Relaxed structures: H2HgSiO4

In H2HgSiO4, every Si atom was replaced by Ge or Sn. Each began in the structure of H2HgSiO4, and the atoms and the lattice relaxed within its symmetry.

H2HgSiO4 (Pmc21), unstable to distortion according to a learned potential, relaxed in PBEsol (VASP):
{"group": "Pmc2_1", "cell": {"a": 2.862, "b": 4.724, "c": 10.492}, "sites": [["H", "2a", 0, 0.1211, 0.1137], ["H", "2b", 0.5, 0.4017, 0.9008], ["Hg", "2a", 0, 0.1235, 0.3509], ["O", "2a", 0, 0.0944, 0.591], ["O", "2a", 0, 0.4238, 0.1575], ["O", "2b", 0.5, 0.2277, 0.7891], ["O", "2b", 0.5, 0.4242, 0.4652], ["Si", "2b", 0.5, 0.3464, 0.6318]]}

H2HgGeO4 (Pmc21), unstable to distortion according to a learned potential, relaxed in PBEsol (VASP):
{"group": "Pmc2_1", "cell": {"a": 3.024, "b": 4.811, "c": 10.62}, "sites": [["Ge", "2b", 0.5, 0.3401, 0.6328], ["H", "2a", 0, 0.1298, 0.1131], ["H", "2b", 0.5, 0.4026, 0.8999], ["Hg", "2a", 0, 0.1246, 0.3521], ["O", "2a", 0, 0.0809, 0.5878], ["O", "2a", 0, 0.4205, 0.1604], ["O", "2b", 0.5, 0.2094, 0.7968], ["O", "2b", 0.5, 0.4152, 0.4571]]}

H2HgSnO4 (Pmc21), unstable to distortion according to a learned potential, relaxed in PBEsol (VASP):
{"group": "Pmc2_1", "cell": {"a": 3.271, "b": 4.875, "c": 10.969}, "sites": [["H", "2a", 0, 0.1419, 0.1143], ["H", "2b", 0.5, 0.406, 0.8965], ["Hg", "2a", 0, 0.122, 0.3553], ["O", "2a", 0, 0.0674, 0.5853], ["O", "2a", 0, 0.4102, 0.1641], ["O", "2b", 0.5, 0.1834, 0.8062], ["O", "2b", 0.5, 0.4068, 0.4457], ["Sn", "2b", 0.5, 0.3335, 0.6327]]}

H2HgGeO4 (Pmc21), held on the lattice of H2HgSiO4, relaxed in r2SCAN (VASP) (doubtful: a control may not isolate what it is meant to, or may not be quite as described):
{"group": "Pmc2_1", "cell": {"a": 2.865, "b": 4.748, "c": 10.635}, "sites": [["Ge", "2b", 0.5, 0.3474, 0.6299], ["H", "2a", 0, 0.1281, 0.1175], ["H", "2b", 0.5, 0.3357, 0.8694], ["Hg", "2a", 0, 0.1597, 0.3611], ["O", "2a", 0, 0.08, 0.591], ["O", "2a", 0, 0.4157, 0.1706], ["O", "2b", 0.5, 0.1964, 0.7943], ["O", "2b", 0.5, 0.4544, 0.4661]]}

H2HgGeO4 (Pmc21), held on the lattice of H2HgSiO4, relaxed in PBEsol (VASP) (doubtful: a control may not isolate what it is meant to, or may not be quite as described):
{"group": "Pmc2_1", "cell": {"a": 2.862, "b": 4.723, "c": 10.494}, "sites": [["Ge", "2b", 0.5, 0.3417, 0.6298], ["H", "2a", 0, 0.145, 0.1172], ["H", "2b", 0.5, 0.3542, 0.8778], ["Hg", "2a", 0, 0.1481, 0.3588], ["O", "2a", 0, 0.0762, 0.5901], ["O", "2a", 0, 0.4116, 0.1674], ["O", "2b", 0.5, 0.204, 0.7966], ["O", "2b", 0.5, 0.4481, 0.4624]]}
